Relaxed structures: H2CoO2

Biaxial strain was applied to H2CoO2 in the (0001) plane. Positive strain is tensile. The atoms and the rest of the lattice relaxed, so that the only stress is the imposed one.

H2CoO2 (P-3m1), spin-polarized, relaxed in r2SCAN+rVV10 (VASP):
{"group": "P-3m1", "cell": {"a": 3.12, "c": 4.512}, "sites": [["Co", "1a", 0, 0, 0], ["H", "2d", "1/3", "2/3", 0.4477], ["O", "2d", "1/3", "2/3", 0.2331]]}

H2CoO2 (P-3m1), spin-polarized, relaxed in optB88-vdW (SIESTA):
{"group": "P-3m1", "cell": {"a": 3.15, "c": 4.51}, "sites": [["Co", "1a", 0, 0, 0], ["H", "2d", "1/3", "2/3", 0.453], ["O", "2d", "1/3", "2/3", 0.2344]]}

H2CoO2 (P-3m1), -1.6% biaxial strain in the (0001) plane, spin-polarized, relaxed in r2SCAN+rVV10 (VASP):
{"group": "P-3m1", "cell": {"a": 3.07, "c": 4.577}, "sites": [["Co", "1a", 0, 0, 0], ["H", "2d", "1/3", "2/3", 0.4466], ["O", "2d", "1/3", "2/3", 0.2351]]}

H2CoO2 (P-3m1), -1.6% biaxial strain in the (0001) plane, spin-polarized, relaxed in rev-vdW-DF2 (VASP):
{"group": "P-3m1", "cell": {"a": 3.068, "c": 4.654}, "sites": [["Co", "1a", 0, 0, 0], ["H", "2d", "1/3", "2/3", 0.4444], ["O", "2d", "1/3", "2/3", 0.2341]]}

H2CoO2 (P-3m1), -1.6% biaxial strain in the (0001) plane, spin-polarized, relaxed in optB88-vdW (SIESTA):
{"group": "P-3m1", "cell": {"a": 3.1, "c": 4.573}, "sites": [["Co", "1a", 0, 0, 0], ["H", "2d", "1/3", "2/3", 0.4518], ["O", "2d", "1/3", "2/3", 0.2363]]}

H2CoO2 (P-3m1), -0.8% biaxial strain in the (0001) plane, spin-polarized, relaxed in r2SCAN+rVV10 (VASP):
{"group": "P-3m1", "cell": {"a": 3.095, "c": 4.543}, "sites": [["Co", "1a", 0, 0, 0], ["H", "2d", "1/3", "2/3", 0.4472], ["O", "2d", "1/3", "2/3", 0.2341]]}

H2CoO2 (P-3m1), -0.8% biaxial strain in the (0001) plane, spin-polarized, relaxed in rev-vdW-DF2 (VASP):
{"group": "P-3m1", "cell": {"a": 3.093, "c": 4.618}, "sites": [["Co", "1a", 0, 0, 0], ["H", "2d", "1/3", "2/3", 0.4454], ["O", "2d", "1/3", "2/3", 0.2334]]}

H2CoO2 (P-3m1), -0.8% biaxial strain in the (0001) plane, spin-polarized, relaxed in optB88-vdW (SIESTA):
{"group": "P-3m1", "cell": {"a": 3.125, "c": 4.541}, "sites": [["Co", "1a", 0, 0, 0], ["H", "2d", "1/3", "2/3", 0.4523], ["O", "2d", "1/3", "2/3", 0.2353]]}

H2CoO2 (P-3m1), +0.8% biaxial strain in the (0001) plane, spin-polarized, relaxed in r2SCAN+rVV10 (VASP):
{"group": "P-3m1", "cell": {"a": 3.145, "c": 4.481}, "sites": [["Co", "1a", 0, 0, 0], ["H", "2d", "1/3", "2/3", 0.4483], ["O", "2d", "1/3", "2/3", 0.2321]]}

H2CoO2 (P-3m1), +0.8% biaxial strain in the (0001) plane, spin-polarized, relaxed in rev-vdW-DF2 (VASP):
{"group": "P-3m1", "cell": {"a": 3.143, "c": 4.55}, "sites": [["Co", "1a", 0, 0, 0], ["H", "2d", "1/3", "2/3", 0.4469], ["O", "2d", "1/3", "2/3", 0.2317]]}

H2CoO2 (P-3m1), +0.8% biaxial strain in the (0001) plane, spin-polarized, relaxed in optB88-vdW (SIESTA):
{"group": "P-3m1", "cell": {"a": 3.176, "c": 4.474}, "sites": [["Co", "1a", 0, 0, 0], ["H", "2d", "1/3", "2/3", 0.4539], ["O", "2d", "1/3", "2/3", 0.2334]]}

H2CoO2 (P-3m1), +1.6% biaxial strain in the (0001) plane, spin-polarized, relaxed in r2SCAN+rVV10 (VASP):
{"group": "P-3m1", "cell": {"a": 3.17, "c": 4.451}, "sites": [["Co", "1a", 0, 0, 0], ["H", "2d", "1/3", "2/3", 0.4488], ["O", "2d", "1/3", "2/3", 0.2311]]}

H2CoO2 (P-3m1), +1.6% biaxial strain in the (0001) plane, spin-polarized, relaxed in rev-vdW-DF2 (VASP):
{"group": "P-3m1", "cell": {"a": 3.168, "c": 4.517}, "sites": [["Co", "1a", 0, 0, 0], ["H", "2d", "1/3", "2/3", 0.4475], ["O", "2d", "1/3", "2/3", 0.2307]]}

H2CoO2 (P-3m1), +1.6% biaxial strain in the (0001) plane, spin-polarized, relaxed in optB88-vdW (SIESTA):
{"group": "P-3m1", "cell": {"a": 3.201, "c": 4.448}, "sites": [["Co", "1a", 0, 0, 0], ["H", "2d", "1/3", "2/3", 0.4542], ["O", "2d", "1/3", "2/3", 0.2324]]}

H2CoO2 (P-3m1), +1.6% biaxial strain in the (0001) plane, other dimensions held, spin-polarized, relaxed in r2SCAN+rVV10 (VASP):
{"group": "P-3m1", "cell": {"a": 3.17, "c": 4.512}, "sites": [["Co", "1a", 0, 0, 0], ["H", "2d", "1/3", "2/3", 0.4437], ["O", "2d", "1/3", "2/3", 0.2289]]}

H2CoO2 (P-3m1), +1.6% biaxial strain in the (0001) plane, other dimensions held, spin-polarized, relaxed in rev-vdW-DF2 (VASP):
{"group": "P-3m1", "cell": {"a": 3.168, "c": 4.583}, "sites": [["Co", "1a", 0, 0, 0], ["H", "2d", "1/3", "2/3", 0.4418], ["O", "2d", "1/3", "2/3", 0.2282]]}

H2CoO2 (P-3m1), +1.6% biaxial strain in the (0001) plane, other dimensions held, spin-polarized, relaxed in optB88-vdW (SIESTA):
{"group": "P-3m1", "cell": {"a": 3.201, "c": 4.507}, "sites": [["Co", "1a", 0, 0, 0], ["H", "2d", "1/3", "2/3", 0.4491], ["O", "2d", "1/3", "2/3", 0.2302]]}
